Relaxed structures: FeSi

The outermost plane of Fe on both faces of a (001) film of FeSi was replaced by Ni, Ru or Pd. The film has 16 atoms in its cell. They relaxed, at the in-plane lattice that an earlier step gave it.

A (001) film of FeSi, about 9 Å thick, relaxed in PBEsol (VASP) (doubtful):
16
Lattice="4.4023 0 0 0 4.4023 0 0 0 20.6311" pbc="T T F"
Si 3.695 2.792 6.643
Fe 2.862 0.596 6.684
Si 0.672 0.684 7.283
Fe 1.539 2.824 7.514
Si 2.893 1.526 8.803
Fe 3.812 3.791 8.759
Si 1.523 3.717 9.608
Fe 0.612 1.592 9.708
Fe 2.813 0.609 10.923
Si 3.724 2.887 11.023
Si 0.692 0.675 11.828
Fe 1.611 2.813 11.872
Fe 3.74 3.779 13.117
Si 2.874 1.517 13.348
Fe 0.661 1.605 13.948
Si 1.494 3.811 13.988

A (001) film of FeSi, about 9 Å thick, relaxed in PBE (SIESTA) (doubtful):
16
Lattice="4.4023 0 0 0 4.4023 0 0 0 20.6311" pbc="T T F"
Si 3.705 2.796 6.542
Fe 2.85 0.595 6.594
Si 0.659 0.698 7.229
Fe 1.542 2.837 7.473
Fe 3.81 3.784 8.721
Si 2.893 1.519 8.76
Si 1.531 3.713 9.603
Fe 0.618 1.587 9.699
Fe 2.819 0.614 10.932
Si 3.732 2.89 11.028
Si 0.692 0.682 11.871
Fe 1.609 2.819 11.91
Fe 3.743 3.767 13.159
Si 2.86 1.503 13.402
Fe 0.649 1.606 14.037
Si 1.504 3.807 14.089

A (001) film of FeSi, about 9 Å thick, with Ni for the outermost Fe, relaxed in PBEsol (VASP):
16
Lattice="4.4023 0 0 0 4.4023 0 0 0 20.3311" pbc="T T F"
Si 3.707 2.793 6.54
Ni 2.842 0.594 6.575
Si 0.675 0.673 7.157
Fe 1.522 2.815 7.323
Fe 3.824 3.799 8.622
Si 2.886 1.553 8.704
Si 1.537 3.709 9.442
Fe 0.616 1.587 9.538
Fe 2.817 0.614 10.793
Si 3.739 2.895 10.89
Si 0.685 0.648 11.627
Fe 1.623 2.804 11.709
Fe 3.723 3.788 13.008
Si 2.876 1.528 13.174
Ni 0.641 1.607 13.756
Si 1.506 3.81 13.791

A (001) film of FeSi, about 9 Å thick, with Ni for the outermost Fe, relaxed in PBE (SIESTA):
16
Lattice="4.4023 0 0 0 4.4023 0 0 0 20.3311" pbc="T T F"
Si 3.714 2.797 6.444
Ni 2.839 0.596 6.482
Si 0.669 0.676 7.105
Fe 1.523 2.818 7.28
Fe 3.819 3.8 8.587
Si 2.885 1.552 8.667
Si 1.541 3.71 9.43
Fe 0.62 1.586 9.534
Fe 2.821 0.615 10.797
Si 3.742 2.893 10.901
Si 0.684 0.649 11.664
Fe 1.618 2.803 11.744
Fe 3.724 3.786 13.051
Si 2.87 1.525 13.226
Ni 0.638 1.606 13.849
Si 1.512 3.806 13.887

A (001) film of FeSi, about 9 Å thick, with Ru for the outermost Fe, spin-polarized, relaxed in PBEsol (VASP):
16
Lattice="4.4023 0 0 0 4.4023 0 0 0 20.3311" pbc="T T F"
Ru 2.876 0.605 6.329
Si 3.74 2.811 6.469
Si 0.691 0.704 7.199
Fe 1.521 2.845 7.394
Si 2.887 1.511 8.619
Fe 3.793 3.778 8.601
Si 1.5 3.707 9.488
Fe 0.6 1.578 9.559
Fe 2.802 0.623 10.772
Si 3.701 2.897 10.843
Si 0.685 0.69 11.712
Fe 1.592 2.825 11.73
Fe 3.722 3.758 12.937
Si 2.892 1.498 13.132
Si 1.539 3.792 13.862
Ru 0.675 1.596 14.002

A (001) film of FeSi, about 9 Å thick, with Ru for the outermost Fe, spin-polarized, relaxed in PBE (SIESTA) (doubtful):
16
Lattice="4.4023 0 0 0 4.4023 0 0 0 20.3311" pbc="T T F"
Ru 2.866 0.623 6.215
Si 3.758 2.829 6.344
Si 0.679 0.732 7.14
Fe 1.53 2.874 7.344
Fe 3.786 3.779 8.546
Si 2.881 1.511 8.583
Fe 0.61 1.575 9.542
Si 1.5 3.712 9.495
Fe 2.811 0.627 10.789
Si 3.701 2.891 10.836
Si 0.679 0.69 11.748
Fe 1.585 2.824 11.785
Fe 3.731 3.729 12.987
Si 2.88 1.47 13.191
Si 1.556 3.775 13.987
Ru 0.665 1.578 14.117

A (001) film of FeSi, about 9 Å thick, with Pd for the outermost Fe, relaxed in PBEsol (VASP) (doubtful):
16
Lattice="4.4023 0 0 0 4.4023 0 0 0 20.3311" pbc="T T F"
Pd 2.846 0.591 6.272
Si 3.748 2.806 6.513
Si 0.697 0.679 7.22
Fe 1.508 2.815 7.335
Fe 3.805 3.809 8.618
Si 2.876 1.569 8.707
Fe 0.606 1.577 9.538
Si 1.522 3.702 9.453
Fe 2.807 0.624 10.793
Si 3.724 2.901 10.878
Si 0.674 0.632 11.624
Fe 1.604 2.795 11.713
Fe 3.709 3.788 12.996
Si 2.898 1.522 13.111
Si 1.547 3.798 13.818
Pd 0.645 1.61 14.059

A (001) film of FeSi, about 9 Å thick, with Pd for the outermost Fe, relaxed in PBE (SIESTA) (doubtful):
16
Lattice="4.4023 0 0 0 4.4023 0 0 0 20.3311" pbc="T T F"
Pd 2.83 0.589 6.113
Si 3.752 2.808 6.426
Si 0.695 0.677 7.169
Fe 1.508 2.815 7.286
Fe 3.802 3.813 8.582
Si 2.877 1.569 8.674
Si 1.529 3.707 9.438
Fe 0.616 1.578 9.531
Fe 2.817 0.623 10.8
Si 3.73 2.896 10.893
Si 0.676 0.632 11.657
Fe 1.601 2.791 11.749
Fe 3.709 3.789 13.045
Si 2.896 1.524 13.162
Si 1.551 3.796 13.905
Pd 0.629 1.612 14.218
